Computed properties of MgGeN2 (Ima2)

This crystal was modelled from SnGeN2 (Ima2) by replacing Sn by Mg.

How was it computed?
Structure relaxed by PBEsol in our DFT code. Also run on that structure: the hybrid PBE0@PBE (GPAW). Relaxed separately: the machine-learned potential PET-OMAD-S.

Computing times, on virtual CPUs of a shared Intel Xeon (Granite Rapids) server
Method | k-points | One run
PBEsol (our DFT code) | 6×6×6 | 46 s on 1 CPU
r2SCAN (our DFT code) | 6×6×6 | 34 s on 1 CPU
PBE0@PBE (GPAW) | 4×4×4 | not given
PET-OMAD-S | n/a | under 1 s on 1 CPU
One run is the wall time to compute the 8-atom cell from scratch, at fixed geometry with those k-points, plus any analysis of its bands, orbitals and charges, which differs between methods.

A machine-learned potential finds that this structure, once disturbed, distorts and gains at least 256 meV per atom.

Where are the atoms?
The crystal is orthorhombic, Ima2 (No. 46), with a = 5.486 Å, b = 7.425 Å, c = 5.246 Å. Its sites are N 4b (3/4, 0.142, 0.094), 4a (0, 0, 0.595); Ge 4b (1/4, 0.631, 0.246); Mg 4b (1/4, 0.078, 0.314). Mg has 3 N at 2.00 to 2.09 Å; Ge has 4 N at 1.83 to 1.86 Å.

What is known of its stability?
At 0 K, PBEsol finds it unstable, with imaginary vibration at the zone centre (down to 302i cm⁻¹).

What does the calculation predict?
Property | PBEsol | PBE0@PBE | PET-OMAD-S
Band gap (eV) | 0.08 | 1.71 | n/a
Formation energy (eV/atom) | −0.289 | n/a | −0.331
Volume per atom (Å³) | 13.35 | n/a | 13.41
Highest TO phonon at Γ (cm⁻¹) | 886 | n/a | 885

The PBEsol gap is so narrow that the bands may be crossed or inverted. In VASP, PBEsol gives a formation energy of −0.334 eV/atom.

What has been measured?
A sample of this composition has been made, with a cell that fits Pna21 (quoted by Råsander et al., 2017).